InAl2NAsP (Pm)

This crystal was built from InAl2NAs2 (P3m1; itself made from AlAs by substitution) by making a 1 + 1 superlattice of As and P (11-20) planes (on the ordered crystal's own axes).

The geometry is from r2SCAN (VASP, 520 eV cutoff) under symmetry constraints. Single-point runs followed with the hybrid HSE06 (VASP). Values from PBEsol (VASP) follow a separate relaxation.

Computing times, on virtual CPUs of a shared Intel Xeon server
Method | k-points | One run
r2SCAN (VASP) | 7×4×3 | 3.7 min on 2 CPUs
PBEsol (VASP) | 7×4×3 | 3.7 min on 1 CPU
revTPSS (VASP) | 7×4×3 | 5.2 min on 2 CPUs
HSE06 (VASP) | 4×2×2 | 3 min on 8 CPUs
HSE12s (VASP) | 4×2×2 | 4.1 min on 8 CPUs
One run is the wall time to compute the 12-atom cell from scratch, at fixed geometry with those k-points, plus any analysis of its bands, orbitals and charges, which differs between methods.

The formation energy's elemental references include orthorhombic P. Optical values are for the mean permittivity over polarisations, from direct transitions, broadened by 0.1 eV or more, and lack excitons, local fields and phonons. They have a k-mesh of their own (10×6×4), which can leave them a few per cent off. In tests on transparent crystals, the index at 589 nm was typically 11% too high in PBEsol and 6% too high in r2SCAN. In tests on known crystals, the index and extinction at 193 nm were typically 0.1 off, and at times 0.6.

data_InAl2NAsP
_symmetry_space_group_name_H-M 'Pm'
_symmetry_Int_Tables_number 6
_cell_length_a 6.597
_cell_length_b 3.805
_cell_length_c 9.254
_cell_angle_alpha 90
_cell_angle_beta 90.02
_cell_angle_gamma 90
loop_
_atom_site_label
_atom_site_fract_x
_atom_site_fract_y
_atom_site_fract_z
N1 0.3331 0 0.5651
N2 0.8336 0.5 0.5653
Al1 0.9927 0 0.0128
Al2 0.5071 0.5 0.0015
Al3 0.3284 0 0.3631
Al4 0.8379 0.5 0.3636
P1 0.6684 0 0.9119
As1 0.1652 0.5 0.9155
P2 0.9988 0 0.2687
As2 0.5016 0.5 0.2634
In1 0.6674 0 0.6348
In2 0.166 0.5 0.6343

Property | r2SCAN | HSE06 | PBEsol
Band gap (eV) | 0.00 | 0.32 | 0.00
Formation energy (eV/atom) | −0.526 | n/a | −0.366
Volume per atom (Å³) | 19.36 | n/a | 19.30
Reflectance at 589 nm (%) | 25.8 | n/a | 29.2
Refractive index at 589 nm | 3.04 | n/a | 3.31
Extinction coefficient at 193 nm | 2.36 | n/a | 2.48

It has no band gap in r2SCAN.

At 0 K, the machine-learned potential PET-MAD-S 1.6 finds no imaginary vibration in a supercell of 48 atoms.